Relaxed structures: TiW2NbO8

Films of TiW2NbO8 with (010) faces were cut to different thicknesses. Each has the bulk's composition, and bare surfaces. Indices refer to the conventional cell of the ordered crystal (Imm2). On the tetragonal axes of the simpler crystal in which Ti and Nb aren't told apart, (010) is of the type {100}. The in-plane lattice was held at the bulk's, and all atoms relaxed.

TiW2NbO8 (Imm2), relaxed in PBEsol (VASP):
{"group": "Imm2", "cell": {"a": 6.832, "b": 6.874, "c": 5.668}, "sites": [["Nb", "2a", 0, 0, 0.2731], ["O", "4c", 0.2068, 0.5, 0.7547], ["O", "4c", 0.2108, 0.5, 0.2387], ["O", "4d", 0, 0.2103, 0.9945], ["O", "4d", 0, 0.2208, 0.5084], ["Ti", "2b", 0, 0.5, 0.498], ["W", "2a", 0, 0, 0.7368], ["W", "2b", 0, 0.5, 0.9996]]}

The (010) surface of TiW2NbO8 (Imm2), 3.4 Å film, relaxed in r2SCAN (VASP):
12
Lattice="5.7152 0 0 0 6.8478 0 0 0 16.0274" pbc="T T F"
O 2.864 3.424 6.727
O 5.67 3.424 6.73
Ti 3.024 0 8.014
W 5.63 0 8.014
O 1.429 1.3 8.014
O 4.335 1.462 8.014
Nb 1.374 3.424 8.014
W 4.238 3.424 8.014
O 4.335 5.386 8.014
O 1.429 5.548 8.014
O 2.864 3.424 9.3
O 5.67 3.424 9.297

The (010) surface of TiW2NbO8 (Imm2), 3.4 Å film, relaxed in PBEsol (VASP):
12
Lattice="5.6707 0 0 0 6.8308 0 0 0 16.0274" pbc="T T F"
O 2.842 3.415 6.721
O 5.632 3.415 6.723
Ti 2.976 0 8.014
W 5.594 0 8.014
O 1.414 1.302 8.014
O 4.292 1.449 8.014
Nb 1.381 3.415 8.014
W 4.222 3.415 8.014
O 4.292 5.382 8.014
O 1.414 5.529 8.014
O 2.842 3.415 9.306
O 5.632 3.415 9.304

The (010) surface of TiW2NbO8 (Imm2), 6.9 Å film, relaxed in r2SCAN (VASP):
24
Lattice="5.7152 0 0 0 6.8478 0 0 0 19.4649" pbc="T T F"
O 5.669 3.424 6.198
O 2.873 3.424 6.528
Nb 1.269 3.424 7.623
W 4.425 3.424 7.666
O 1.363 1.317 7.942
O 4.351 1.407 7.886
O 4.351 5.441 7.886
O 1.363 5.531 7.942
Ti 2.958 0 8.331
W 5.66 0 8.446
O 2.911 3.424 9.217
O 5.671 3.424 9.294
O 0.054 0 10.248
O 2.814 0 10.171
W 2.802 3.424 11.019
Ti 0.1 3.424 11.133
O 4.221 2.107 11.523
O 4.221 4.741 11.523
O 1.494 2.017 11.579
O 1.494 4.831 11.579
W 1.567 0 11.799
Nb 4.126 0 11.841
O 0.015 0 12.936
O 2.811 0 13.267

The (010) surface of TiW2NbO8 (Imm2), 6.9 Å film, relaxed in PBEsol (VASP):
24
Lattice="5.6707 0 0 0 6.8308 0 0 0 19.4649" pbc="T T F"
O 5.619 3.415 6.247
O 2.838 3.415 6.528
Nb 1.255 3.415 7.606
W 4.326 3.415 7.725
O 1.38 1.33 7.918
O 4.326 1.406 7.898
O 4.326 5.425 7.898
O 1.38 5.501 7.918
Ti 2.906 0 8.333
W 5.635 0 8.399
O 2.906 3.415 9.254
O 5.632 3.415 9.286
O 0.071 0 10.211
O 2.797 0 10.179
Ti 0.071 3.415 11.132
W 2.8 3.415 11.066
O 4.216 2.085 11.547
O 4.216 4.745 11.547
O 1.491 2.009 11.567
O 1.491 4.821 11.567
W 1.491 0 11.74
Nb 4.09 0 11.859
O 0.003 0 12.937
O 2.783 0 13.218

The (010) surface of TiW2NbO8 (Imm2), 10.3 Å film, relaxed in r2SCAN (VASP):
36
Lattice="5.7152 0 0 0 6.8478 0 0 0 22.9024" pbc="T T F"
O 5.621 3.424 6.645
O 2.84 3.424 6.667
O 1.469 1.323 7.804
Nb 1.32 3.424 7.849
O 1.469 5.524 7.804
W 5.662 0 8.049
O 4.368 1.482 7.969
W 4.184 3.424 7.974
O 4.368 5.366 7.969
Ti 2.977 0 8.215
O 0.002 3.424 9.356
O 2.853 3.424 9.434
O 0.017 0 9.893
O 2.842 0 10.054
W 1.289 0 11.451
Nb 4.408 0 11.451
O 1.47 1.942 11.451
O 4.28 2.058 11.451
Ti 0.079 3.424 11.451
W 2.757 3.424 11.451
O 4.28 4.79 11.451
O 1.47 4.906 11.451
O 2.842 0 12.849
O 0.017 0 13.009
O 0.002 3.424 13.546
O 2.853 3.424 13.469
Ti 2.977 0 14.687
W 5.662 0 14.853
O 4.368 1.482 14.934
W 4.184 3.424 14.928
O 4.368 5.366 14.934
O 1.469 1.323 15.099
Nb 1.32 3.424 15.054
O 1.469 5.524 15.099
O 2.84 3.424 16.236
O 5.621 3.424 16.258

The (010) surface of TiW2NbO8 (Imm2), 10.3 Å film, relaxed in PBEsol (VASP):
36
Lattice="5.6707 0 0 0 6.8308 0 0 0 22.9024" pbc="T T F"
O 2.821 3.415 6.633
O 5.61 3.415 6.628
O 1.467 1.33 7.828
O 1.467 5.501 7.828
O 4.313 1.443 7.913
Nb 1.34 3.415 7.896
W 4.174 3.415 7.938
O 4.313 5.388 7.913
W 5.649 0 8.062
Ti 2.921 0 8.231
O 2.843 3.415 9.439
O 5.628 3.415 9.369
O 0.03 0 9.902
O 2.814 0 10.061
W 1.302 0 11.451
Nb 4.378 0 11.451
O 1.424 1.98 11.451
O 4.239 2.026 11.451
Ti 0.005 3.415 11.451
W 2.785 3.415 11.451
O 4.239 4.804 11.451
O 1.424 4.851 11.451
O 2.814 0 12.841
O 0.03 0 13
O 2.843 3.415 13.463
O 5.628 3.415 13.533
Ti 2.921 0 14.672
W 5.649 0 14.841
O 4.313 1.443 14.989
Nb 1.34 3.415 15.006
W 4.174 3.415 14.964
O 4.313 5.388 14.989
O 1.467 1.33 15.074
O 1.467 5.501 15.074
O 2.821 3.415 16.269
O 5.61 3.415 16.274
